Crystal record: Ni7AuIn4 (P2/m)

The starting structure is that of Ni2In (P6_3/mmc), with 1/8 of the Ni replaced by Au in one ordered arrangement.

The geometry is from r2SCAN (our DFT code, 500 eV cutoff) under symmetry constraints. Values from the machine-learned potential SevenNet-l3i5 follow a separate relaxation.

Computing times, on virtual CPUs of a shared Intel Xeon (Granite Rapids) server
Method | k-points | One run
r2SCAN (our DFT code) | 6×7×4 | 2 min on 4 CPUs
r2SCAN (VASP) | 6×7×4 | not given
r2SCAN+rVV10 (our DFT code) | 6×7×4 | 5.5 min on 1 CPU
SevenNet-l3i5 | n/a | under 1 s on 1 CPU
One run is the wall time to compute the 12-atom cell from scratch, at fixed geometry with those k-points, plus any analysis of its bands, orbitals and charges, which differs between methods.

A machine-learned potential finds that this structure, once disturbed, distorts and gains at least 5 meV per atom. The properties listed below are for a state with no moment on Ni. The density of states is a broadened average over interpolated bands, and can be 20% or more from the value at the Fermi level itself. The k-mesh alone can make changes of about 3% in the density of states, so its trend here is hardly resolved.

Property | Method and value
Formation energy (eV/atom) | r2SCAN gives −0.064, SevenNet-l3i5 gives −0.088
Volume per atom (Å³) | r2SCAN gives 14.03, SevenNet-l3i5 gives 14.56
Density of states within 0.4 eV of E_F (states/eV per atom) | r2SCAN gives 0.67

It has no band gap in r2SCAN, and the states at the Fermi level are mainly Ni d.

At 0 K, SevenNet-l3i5 finds almost no stiffness against one strain.

The crystal is monoclinic (P2/m). Its primitive cell in extended XYZ format, in Å:
12
Lattice="5.2873 0 0.0148 0 -4.24 0 0.2411 0 -7.511" pbc="T T T"
Ni 2.644 0 0.007
Ni 1.046 -2.12 -1.321
Ni 4.482 -2.12 -6.176
Ni 2.764 -2.12 -3.748
Ni 0.121 -2.12 -3.756
Ni 1.031 0 -4.942
Ni 4.498 0 -2.554
In 3.713 -2.12 -1.275
In 1.816 -2.12 -6.222
In 3.763 0 -4.958
In 1.766 0 -2.538
Au 0 0 0